Relaxed structures: NiS

In NiS, every S atom was replaced by Se or Sb. Each began in the structure of NiS, and the atoms and the lattice relaxed within its symmetry.

NiS (P63/mmc), relaxed in TPSS (VASP):
{"group": "P6_3/mmc", "cell": {"a": 3.435, "c": 5.187}, "sites": [["Ni", "2a", 0, 0, 0], ["S", "2d", "1/3", "2/3", 0.75]]}

NiS (P63/mmc), relaxed in vdW-DF2 (SIESTA):
{"group": "P6_3/mmc", "cell": {"a": 3.571, "c": 5.476}, "sites": [["Ni", "2a", 0, 0, 0], ["S", "2d", "1/3", "2/3", 0.75]]}

NiSe (P63/mmc), relaxed in TPSS (VASP):
{"group": "P6_3/mmc", "cell": {"a": 3.68, "c": 5.199}, "sites": [["Ni", "2a", 0, 0, 0], ["Se", "2d", "1/3", "2/3", 0.75]]}

NiSe (P63/mmc), relaxed in vdW-DF2 (SIESTA):
{"group": "P6_3/mmc", "cell": {"a": 3.839, "c": 5.598}, "sites": [["Ni", "2a", 0, 0, 0], ["Se", "2d", "1/3", "2/3", 0.75]]}

NiSb (P63/mmc), relaxed in LDA (GPAW):
{"group": "P6_3/mmc", "cell": {"a": 3.868, "c": 5.023}, "sites": [["Ni", "2a", 0, 0, 0], ["Sb", "2d", "1/3", "2/3", 0.75]]}

NiSb (P63/mmc), relaxed in TPSS (VASP):
{"group": "P6_3/mmc", "cell": {"a": 3.931, "c": 5.099}, "sites": [["Ni", "2a", 0, 0, 0], ["Sb", "2d", "1/3", "2/3", 0.75]]}

NiSb (P63/mmc), relaxed in vdW-DF2 (SIESTA):
{"group": "P6_3/mmc", "cell": {"a": 4.148, "c": 5.424}, "sites": [["Ni", "2a", 0, 0, 0], ["Sb", "2d", "1/3", "2/3", 0.75]]}

NiSe (P63/mmc), held on the lattice of NiS, spin-polarized, relaxed in LDA (GPAW):
{"group": "P6_3/mmc", "cell": {"a": 3.382, "c": 5.008}, "sites": [["Ni", "2a", 0, 0, 0], ["Se", "2d", "1/3", "2/3", 0.75]]}

NiSe (P63/mmc), held on the lattice of NiS, spin-polarized, relaxed in TPSS (VASP):
{"group": "P6_3/mmc", "cell": {"a": 3.435, "c": 5.187}, "sites": [["Ni", "2a", 0, 0, 0], ["Se", "2d", "1/3", "2/3", 0.75]]}

NiSe (P63/mmc), held on the lattice of NiS, spin-polarized, relaxed in vdW-DF2 (SIESTA):
{"group": "P6_3/mmc", "cell": {"a": 3.571, "c": 5.478}, "sites": [["Ni", "2a", 0, 0, 0], ["Se", "2d", "1/3", "2/3", 0.75]]}
